Relaxed structures: WMoTe4

In a sheet of WMoTe4, every Mo atom was replaced by Ti, Hf or Ta. Each began in the structure of WMoTe4, and the atoms and the in-plane lattice relaxed within its symmetry.

A sheet of WMoTe4, relaxed in PBE (GPAW):
6
Lattice="6.3312 0 0 0 3.4785 0 0 0 17.1603" pbc="T T F"
Te 5.829 0 6.503
Te 2.718 1.739 7.105
W 5.193 1.739 8.48
Mo 1.136 0 8.683
Te 3.618 0 10.055
Te 0.492 1.739 10.656

A sheet of WTiTe4, relaxed in PBE (GPAW):
6
Lattice="6.5711 0 0 0 3.3654 0 0 0 17.1325" pbc="T T F"
Te 6.076 0 6.478
Te 2.869 1.683 7.048
W 5.352 1.683 8.493
Ti 1.23 0 8.626
Te 3.776 0 10.091
Te 0.401 1.683 10.669

A sheet of WHfTe4, unstable to distortion according to a learned potential, relaxed in PBE (GPAW):
6
Lattice="6.7504 0 0 0 3.523 0 0 0 17.2227" pbc="T T F"
Te 6.122 0 6.543
Te 3.013 1.761 7.102
W 5.475 1.761 8.542
Hf 1.301 0 8.657
Te 3.947 0 10.105
Te 0.385 1.761 10.728

A sheet of WTaTe4, relaxed in PBE (GPAW):
6
Lattice="6.5348 0 0 0 3.3651 0 0 0 17.197" pbc="T T F"
Te 6.045 0 6.471
Te 2.864 1.683 7.036
W 5.358 1.683 8.523
Ta 1.183 0 8.68
Te 3.747 0 10.118
Te 0.399 1.683 10.77

A sheet of WHfTe4, held on the lattice of WMoTe4, relaxed in PBE (GPAW):
6
Lattice="6.3311 0 0 0 3.4785 0 0 0 17.1603" pbc="T T F"
Te 2.73 1.739 6.645
Te 5.774 0 6.709
Hf 1.579 0 8.58
W 4.75 1.739 8.581
Te 3.718 0 10.448
Te 0.433 1.739 10.517
